Relaxed structures: HfZrCrN3

A uniaxial stress strained HfZrCrN3 along [1-100]. Positive strain is tensile. The atoms and the rest of the lattice relaxed, so that the only stress is the imposed one.

HfZrCrN3 (P3m1), spin-polarized, relaxed in PBEsol (VASP):
{"group": "P3m1", "cell": {"a": 3.151, "c": 7.307}, "sites": [["Cr", "1c", "2/3", "1/3", 0.1702], ["Hf", "1b", "1/3", "2/3", 0.8504], ["N", "1a", 0, 0, 0.0171], ["N", "1b", "1/3", "2/3", 0.3056], ["N", "1c", "2/3", "1/3", 0.6731], ["Zr", "1a", 0, 0, 0.4836]]}

HfZrCrN3 (P3m1), -0.75% uniaxial strain along [1-100], spin-polarized, relaxed in PBEsol (VASP):
{"group": "Cm", "cell": {"a": 5.416, "b": 3.156, "c": 7.326, "beta": 90.13}, "sites": [["Cr", "2a", 0.1667, 0.5, 0.1703], ["Hf", "2a", 0.3334, 0, 0.8501], ["N", "2a", 0.1666, 0.5, 0.6731], ["N", "2a", 0.3336, 0, 0.3054], ["N", "2a", 0.4998, 0.5, 0.0171], ["Zr", "2a", 0.4999, 0.5, 0.4838]]}

HfZrCrN3 (P3m1), +0.75% uniaxial strain along [1-100], spin-polarized, relaxed in PBEsol (VASP):
{"group": "Cm", "cell": {"a": 5.498, "b": 3.146, "c": 7.288, "beta": 90.11}, "sites": [["Cr", "2a", 0.1666, 0.5, 0.8298], ["Hf", "2a", 0.3333, 0, 0.1494], ["N", "2a", 0.0003, 0, 0.983], ["N", "2a", 0.1667, 0.5, 0.327], ["N", "2a", 0.333, 0, 0.6942], ["Zr", "2a", 0.0001, 0, 0.5166]]}

HfZrCrN3 (P3m1), +1.5% uniaxial strain along [1-100], spin-polarized, relaxed in PBEsol (VASP):
{"group": "Cm", "cell": {"a": 5.539, "b": 3.141, "c": 7.269, "beta": 90.21}, "sites": [["Cr", "2a", 0.1665, 0.5, 0.8299], ["Hf", "2a", 0.3332, 0, 0.1492], ["N", "2a", 0.0006, 0, 0.983], ["N", "2a", 0.1668, 0.5, 0.327], ["N", "2a", 0.3327, 0, 0.694], ["Zr", "2a", 0.0003, 0, 0.5169]]}

HfZrCrN3 (P3m1), +1.5% uniaxial strain along [1-100], other dimensions held, spin-polarized, relaxed in PBEsol (VASP):
{"group": "Cm", "cell": {"a": 5.539, "b": 3.151, "c": 7.307, "beta": 90.0}, "sites": [["Cr", "2a", 0.1664, 0.5, 0.8296], ["Hf", "2a", 0.3333, 0, 0.1495], ["N", "2a", 0.0007, 0, 0.9836], ["N", "2a", 0.1668, 0.5, 0.3269], ["N", "2a", 0.3327, 0, 0.6939], ["Zr", "2a", 0.0001, 0, 0.5166]]}
